Crystal record: WFePt2 (P4/mmm)

The starting structure is a calculated one from the Alexandria database (agm003192214).

Structure relaxed by PBEsol in the program VASP. Also run on that structure: the hybrid HSE06 (our DFT code).

Computing times, on virtual CPUs of a shared AMD EPYC server
Method | k-points | One run
PBEsol (VASP) | 14×14×5 | not given
mBEEF (VASP) | 14×14×5 | not given
r2SCAN (our DFT code) | 14×14×5 | 30 s on 1 CPU
HSE06 (our DFT code) | 13×13×5 | 47 s on 8 CPUs
HISS (our DFT code) | 13×13×5 | 39 s on 8 CPUs
PBEsol+DMFT (w2dynamics) | 14×14×4 | not given
One run is the wall time to compute the 4-atom cell from scratch, at fixed geometry with those k-points, plus any analysis of its bands, orbitals and charges, which differs between methods. DMFT's k-points and times are for primitive cells, which can have fewer atoms, and one run covers its bands and all the iterations of its loop.

The anisotropy is the energy with the spins across an axis, as a mean over such directions, less that with them along it. Here that axis is the crystal's main axis of symmetry. It is the spin-orbit part alone, with no dipolar or shape energy, for a perfectly ordered crystal at 0 K, from the magnetic force theorem on a finer k-mesh than the one listed (in the first method, 24×24×8). In tests on 17 metals, PBEsol gave the measured sign for 16, but came within a factor of two for only 10. HSE06 tends to make a metal's bands too wide and its moments too large, so a GGA is often nearer to measurement. Bulk WFePt2 was computed with parallel spins. At its relaxed geometry under PBEsol, the lower of two antiparallel starts ends within 15 meV per magnetic atom, so the true order is left open. A review of the runs doubts the magnetocrystalline anisotropy (positive for an easy axis) from PBEsol (VASP), as the k-mesh, or the interpolation on it, may be too coarse.

The crystal is tetragonal (P4/mmm). Its primitive cell in JSON:
{"lattice_angstrom": [[2.7166, 0.0, 0.0], [0.0, 2.7166, 0.0], [0.0, 0.0, 7.7348]], "species": ["Fe", "W", "Pt", "Pt"], "fractional": [[0.0, 0.0, 0.5], [0.0, 0.0, 0.0], [0.5, 0.5, 0.2574], [0.5, 0.5, 0.7426]]}

Formation energy (eV/atom): PBEsol gives −0.232
Spin moment per atom (μB): PBEsol gives 0.82, HSE06 gives 0.88
Volume per atom (Å³): PBEsol gives 14.27
Magnetocrystalline anisotropy (positive for an easy axis), in meV/atom: PBEsol gives 0.306

It has no band gap in PBEsol, and the states at the Fermi level are mainly Fe d, Pt d and W d. It has none in HSE06 or HISS either. In our DFT code, PBEsol gives a magnetocrystalline anisotropy (positive for an easy axis) of 0.345 meV/atom. With levels on about a quarter more k-points along each axis than its usual fine mesh, PBEsol gives a magnetocrystalline anisotropy (positive for an easy axis) of 0.258 meV/atom. r2SCAN in our DFT code disagrees on the magnetocrystalline anisotropy (positive for an easy axis), giving 0.510 meV/atom. mBEEF in the program VASP disagrees on the formation energy, giving −0.373 eV/atom. Dynamical mean-field theory (PBEsol+DMFT in w2dynamics; U = 6.6 eV and J = 0.82 eV on Fe d) describes the paramagnet at 600 K. Such results depend on U and J. The paramagnet is a bad metal, in which d electrons of Fe scatter too strongly to form quasiparticles, so it has no mass enhancement. It has unscreened d moments of up to 2.6 μB.

At 0 K, PBEsol in our DFT code finds no imaginary vibration at the zone centre.